Tetragonal MoPtO4 from first principles

This crystal was derived from TiPtO4 (I41md) by replacing Ti by Mn, then replacing Mn by Mo.

Our DFT code relaxed the cell in r2SCAN, with our DFT code's soft PAW datasets, plane waves to 500 eV, Gaussian smearing of 0.1 eV. A copy was also relaxed with PBEsol (our DFT code), the machine-learned potential MACE-MPA-0 and the hybrid HSE06 (our DFT code).

Computing times, on virtual CPUs of a shared AMD EPYC server
Method | k-points | One run
r2SCAN (our DFT code) | 7×7×7 | 59 s on 1 CPU
PBEsol (our DFT code) | 7×7×7 | 52 s on 1 CPU
r2SCAN (our DFT code, second run) | 7×7×7 | 34 s on 1 CPU
TASK (VASP) | 7×7×7 | not given
HSE06 (our DFT code) | 7×7×7 | 69 s on 8 CPUs
MACE-MPA-0 | n/a | under 1 s on 1 CPU
PBEsol+DMFT (w2dynamics) | 8×8×8 | not given
One run is the wall time to compute the 12-atom cell from scratch, at fixed geometry with those k-points, plus any analysis of its bands, orbitals and charges, which differs between methods. DMFT's k-points and times are for primitive cells, which can have fewer atoms, and one run covers its bands and all the iterations of its loop.

The density of states is a broadened average over interpolated bands, and can be 20% or more from the value at the Fermi level itself.

The crystal is tetragonal (I41md). Its primitive cell in extended XYZ format, in Å:
12
Lattice="-3.2676 3.2676 3.1504 3.2676 -3.2676 3.1504 3.2676 3.2676 -3.1504" pbc="T T T"
O 0 1.979 1.581
O 1.289 0 0.006
O 0 4.556 1.581
O 5.247 0 0.006
O 3.268 -1.217 1.515
O 1.217 0 3.09
O 3.268 1.217 1.515
O 2.051 3.268 -0.06
Mo 0 0 1.573
Mo 0 3.268 3.148
Pt 0 0 4.712
Pt 3.268 0 3.137

Formation energy (eV/atom): r2SCAN gives −1.292, PBEsol gives −1.229, HSE06 gives −1.118
Volume per atom (Å³): r2SCAN gives 11.21, PBEsol gives 11.12, MACE-MPA-0 gives 11.68, HSE06 gives 10.92
Bulk modulus (GPa): PBEsol gives 225, MACE-MPA-0 gives 205
Density of states within 0.4 eV of E_F (states/eV per atom): r2SCAN gives 0.55, PBEsol gives 0.58
Shear modulus (GPa): PBEsol gives 61, MACE-MPA-0 gives 70
Debye temperature from elasticity (K): PBEsol gives 394, MACE-MPA-0 gives 426

It has no band gap in r2SCAN. Dynamical mean-field theory (PBEsol+DMFT in w2dynamics; U = 3.7 eV and J = 0.53 eV on Mo d; a static U of 8 eV on O p) describes the paramagnet at 600 K. Such results depend on U and J, and some true Mott insulators stay metals. The paramagnet is a bad metal, in which d electrons of Mo scatter too strongly to form quasiparticles, so it has no mass enhancement. It has unscreened d moments of up to 1.3 μB.

At 0 K, r2SCAN finds no imaginary vibration at the zone centre.